Trigonal Cd6PbS3Te4 from first principles

This crystal was modelled from Cd6HgS3Te4 (R3m; itself made from CdTe by substitution) by replacing Hg by Pb.

Method
The geometry is from r2SCAN (VASP, 450 eV cutoff) under symmetry constraints. Single-point runs followed with the hybrid HSE06 (VASP). Values from PBEsol (VASP) and the machine-learned potential PET-MAD-S 1.6 follow a separate relaxation.

Computing times, on virtual CPUs of a shared Intel Xeon server
Method | k-points | One run
r2SCAN (VASP) | 7×7×7 | 6.4 min on 16 CPUs
PBEsol (VASP) | 7×7×7 | 3.2 min on 6 CPUs
TASK (VASP) | 7×7×7 | 4 min on 8 CPUs
HSE06 (VASP) | 4×4×4 | 53 min on 16 CPUs
PET-MAD-S 1.6 | n/a | under 1 s on 1 CPU
One run is the wall time to compute the 14-atom cell from scratch, at fixed geometry with those k-points, plus any analysis of its bands, orbitals and charges, which differs between methods.

A machine-learned potential finds that this structure, once disturbed, distorts and gains at least 19 meV per atom. Spin-orbit coupling is left out of the properties listed below, though the crystal holds Pb and Te. The formation energy's elemental references include the S8 molecule.

Structure
Trigonal, R3m (No. 160, hexagonal axes), with a = 4.420 Å, c = 79.514 Å
S 3a (0, 0, 0.7511), 3a (0, 0, 0.4581), 3a (0, 0, 0.6115)
Cd 3a (0, 0, 0.0026), 3a (0, 0, 0.7188), 3a (0, 0, 0.4257), 3a (0, 0, 0.1325), 3a (0, 0, 0.5793), 3a (0, 0, 0.2862)
Te 3a (0, 0, 0.0384), 3a (0, 0, 0.1687), 3a (0, 0, 0.8982), 3a (0, 0, 0.3223)
Pb 3a (0, 0, 0.8565)

Properties
Band gap (eV): r2SCAN gives 0.17, HSE06 gives 0.62, PBEsol gives 0.00
Formation energy (eV/atom): r2SCAN gives −0.566, PBEsol gives −0.390, PET-MAD-S 1.6 gives −0.591
Volume per atom (Å³): r2SCAN gives 32.04, PBEsol gives 31.12, PET-MAD-S 1.6 gives 31.91

The r2SCAN gap is so narrow that the bands may be crossed or inverted.

Stability
At 0 K, PET-MAD-S 1.6 finds a vibration that is very soft or unstable.